Crystal record: EuPbHfTiO6 (F-43m)

This crystal was built from EuSrHfZrO6 (F-43m) by replacing Zr by Ti, then replacing Sr by Pb.

Method
We optimised the atoms and lattice with plane-wave PBE in VASP, keeping the symmetry. For comparison we relaxed it with the machine-learned potential MACE-MPA-0.

Computing times, on virtual CPUs of a shared server
Method | k-points | One run
PBE (VASP) | 6×6×6 | 3.9 min on 8 CPUs
LAK (VASP) | 6×6×6 | 7.8 min on 2 CPUs
MACE-MPA-0 | n/a | under 1 s on 1 CPU
One run is the wall time to compute the 10-atom cell from scratch, at fixed geometry with those k-points, plus any analysis of its bands, orbitals and charges, which differs between methods.

A machine-learned potential finds that this structure, once disturbed, distorts and gains at least 17 meV per atom. PBE often misses the gap of magnetic compounds like this one. PBE: Without U the 4f levels lie too near the Fermi level. The spins were started parallel, and another order may lie lower.

Properties
Formation energy (eV/atom): PBE gives −2.830, MACE-MPA-0 gives −2.987
Spin moment per atom (μB): PBE gives 0.70
Volume per atom (Å³): PBE gives 13.22, MACE-MPA-0 gives 13.29

It has no band gap in PBE.

Stability
At 0 K, MACE-MPA-0 finds it unstable, with imaginary vibration at the zone centre (down to 153i cm⁻¹).

Structure
data_EuPbHfTiO6
_symmetry_space_group_name_H-M 'F-43m'
_symmetry_Int_Tables_number 216
_cell_length_a 8.088
_cell_length_b 8.088
_cell_length_c 8.088
_cell_angle_alpha 90
_cell_angle_beta 90
_cell_angle_gamma 90
loop_
_atom_site_label
_atom_site_fract_x
_atom_site_fract_y
_atom_site_fract_z
O1 0 0 0.2558
Pb1 0.25 0.25 0.25
Ti1 0 0 0.5
Eu1 0.25 0.25 0.75
Hf1 0 0 0

Hf has 6 O at 2.07 Å; Ti has 6 O at 1.98 Å.